Relaxed structures: Si2CGe

Films of Si2CGe with (11-20) faces were cut to different thicknesses. Each has the bulk's composition, and bare surfaces. Indices refer to the conventional cell of the ordered crystal (P3m1). The in-plane lattice was held at the bulk's, and all atoms relaxed.

The (11-20) surface of Si2CGe (P3m1), 3.4 Å film, relaxed in PBEsol:
16
Lattice="11.7659 0 0 0 5.957 0 0 0 14.7196" pbc="T T F"
Ge 3.671 5.055 5.926
Ge 6.865 0.9 5.954
Si 8.925 0.828 7.129
Si 5.759 5.125 7.079
C 0.767 0.753 7.184
C 9.836 5.261 7.188
Si 2.561 0.695 7.26
Si 11.62 5.211 7.25
Si 11.62 2.233 7.469
C 9.836 2.283 7.531
C 0.767 3.731 7.536
Si 2.561 3.673 7.459
Si 5.759 2.147 7.641
Si 8.925 3.807 7.591
Ge 3.671 2.076 8.794
Ge 6.865 3.878 8.766

The (11-20) surface of Si2CGe (P3m1), 5.2 Å film, relaxed in PBEsol:
24
Lattice="11.7659 0 0 0 5.957 0 0 0 16.4392" pbc="T T F"
Ge 6.905 1.391 5.891
Ge 3.551 4.671 5.91
Si 2.48 0.688 6.697
Si 5.724 5.393 6.774
C 0.681 0.833 6.859
C 9.855 5.063 6.932
Si 11.644 5.155 6.91
Si 8.963 0.735 7.042
Si 5.872 1.564 8.22
Si 0.019 1.997 8.22
C 9.886 2.018 8.22
Ge 3.589 2.177 8.22
Ge 6.875 3.81 8.22
Si 9.252 3.819 8.22
C 0.636 3.92 8.22
Si 2.514 4.322 8.22
Si 8.963 0.735 9.397
C 9.855 5.063 9.507
Si 11.644 5.155 9.529
C 0.681 0.833 9.58
Si 2.48 0.688 9.743
Si 5.724 5.393 9.665
Ge 6.905 1.391 10.548
Ge 3.551 4.671 10.529

The (11-20) surface of Si2CGe (P3m1), 6.9 Å film, relaxed in PBEsol:
32
Lattice="11.7659 0 0 0 5.957 0 0 0 18.1587" pbc="T T F"
Ge 7.038 1.33 5.692
Ge 3.564 4.778 5.658
Si 5.782 5.452 6.57
Si 2.451 0.625 6.69
C 0.676 0.806 6.946
Si 8.998 0.792 7.043
C 9.797 5.122 7.047
Si 11.562 5.211 7.138
Si 5.835 1.601 7.978
Si 2.537 4.224 7.956
Ge 6.783 3.853 8.103
Si 0.032 1.971 8.239
C 9.84 2.001 8.22
Ge 3.516 2.09 8.172
C 0.623 3.916 8.207
Si 9.212 3.884 8.289
Si 9.212 0.906 9.87
Si 0.032 4.949 9.92
C 9.84 4.979 9.939
C 0.623 0.938 9.952
Ge 3.516 5.069 9.986
Ge 6.783 0.875 10.056
Si 2.537 1.245 10.203
Si 5.835 4.579 10.18
Si 11.562 2.233 11.021
C 9.797 2.143 11.111
Si 8.998 3.771 11.116
C 0.676 3.784 11.213
Si 2.451 3.604 11.468
Si 5.782 2.473 11.588
Ge 3.564 1.8 12.501
Ge 7.038 4.308 12.467

The (11-20) surface of Si2CGe (P3m1), 8.6 Å film, relaxed in PBEsol:
40
Lattice="11.7659 0 0 0 5.957 0 0 0 19.8783" pbc="T T F"
Ge 3.544 4.751 5.646
Ge 7.117 1.405 5.706
Si 5.773 5.517 6.528
Si 2.39 0.623 6.594
C 0.642 0.835 6.958
Si 8.995 0.798 7.124
C 9.797 5.131 7.078
Si 11.547 5.24 7.198
Si 5.813 1.602 7.947
Ge 6.818 3.833 7.921
Ge 3.502 2.106 7.994
Si 2.503 4.221 7.967
Si 0.022 1.965 8.315
C 0.604 3.927 8.306
Si 9.213 3.905 8.35
C 9.84 2.008 8.359
Ge 6.874 0.83 9.939
Si 9.301 0.935 9.939
C 0.585 1.026 9.939
Si 2.517 1.162 9.939
Si 5.87 4.638 9.939
Si 0.008 4.932 9.939
C 9.801 4.866 9.939
Ge 3.533 5.017 9.939
C 9.84 2.008 11.519
Si 9.213 3.905 11.528
Si 0.022 1.965 11.563
C 0.604 3.927 11.572
Si 5.813 1.602 11.931
Ge 3.502 2.106 11.884
Si 2.503 4.221 11.911
Ge 6.818 3.833 11.957
Si 11.547 5.24 12.68
Si 8.995 0.798 12.754
C 9.797 5.131 12.801
C 0.642 0.835 12.921
Si 2.39 0.623 13.285
Si 5.773 5.517 13.35
Ge 7.117 1.405 14.172
Ge 3.544 4.751 14.232
